Crystal record: Zr2PdNiSi4 (Pm)

Zr2PdNiSi4 was derived from Hf2PdNiSi4 (Pm; itself made from NiSi by substitution) by replacing Hf by Zr.

We optimised the atoms and lattice with plane-wave r2SCAN in VASP, keeping the symmetry. For comparison we relaxed it with PBEsol (VASP) and the machine-learned potential PET-OMat-S.

Computing times, on virtual CPUs of a shared Intel Xeon server
Method | k-points | One run
r2SCAN (VASP) | 6×12×5 | 3.4 min on 6 CPUs
PBEsol (VASP) | 6×12×5 | 2 min on 2 CPUs
PET-OMat-S | n/a | under 1 s on 1 CPU
One run is the wall time to compute the 8-atom cell from scratch, at fixed geometry with those k-points, plus any analysis of its bands, orbitals and charges, which differs between methods.

The properties listed below are for a state with no moment on Ni. Optical values are for the mean permittivity over polarisations, from direct transitions, broadened by 0.1 eV or more, and lack excitons, local fields and phonons. They have a k-mesh of their own (10×18×8), which can leave them a few per cent off. Free electrons have Gaussian fillings of 0.2 eV here, and an assumed damping of 0.1 eV. In tests on known metals, the reflectance of orange or red light was typically 5 points off, but up to 30 in coloured ones such as copper and gold. In tests on known crystals, the index and extinction at 193 nm were typically 0.1 off, and at times 0.6. The density of states is a broadened average over interpolated bands, and can be 20% or more from the value at the Fermi level itself.

The crystal is monoclinic (Pm). Its primitive cell in POSCAR format:
Zr2PdNiSi4
1.0
6.05 0 -0.0036
0 3.0019 0
-0.0029 0 6.9417
Si Ni Pd Zr
4 1 1 2
Direct
0.835 0.5 0.5033
0.1604 0 0.4143
0.3222 0.5 0.9964
0.6875 0 0.0793
0.9942 0.5 0.1876
0.4938 0.5 0.3153
0.5023 0 0.6964
0.0045 0 0.8073

Formation energy (eV/atom): r2SCAN gives −0.426, PBEsol gives −0.538, PET-OMat-S gives −0.454
Volume per atom (Å³): r2SCAN gives 15.76, PBEsol gives 15.41, PET-OMat-S gives 15.93
Reflectance at 589 nm (%): r2SCAN gives 52.9, PBEsol gives 54.7
Refractive index at 589 nm: r2SCAN gives 3.62, PBEsol gives 3.76
Extinction coefficient at 193 nm: r2SCAN gives 2.59, PBEsol gives 2.72
Density of states at E_F (states/eV per atom): r2SCAN gives 0.52, PBEsol gives 0.54

It has no band gap in r2SCAN.

At 0 K, PET-OMat-S finds it unstable, with imaginary vibration at the zone centre (down to 30i cm⁻¹).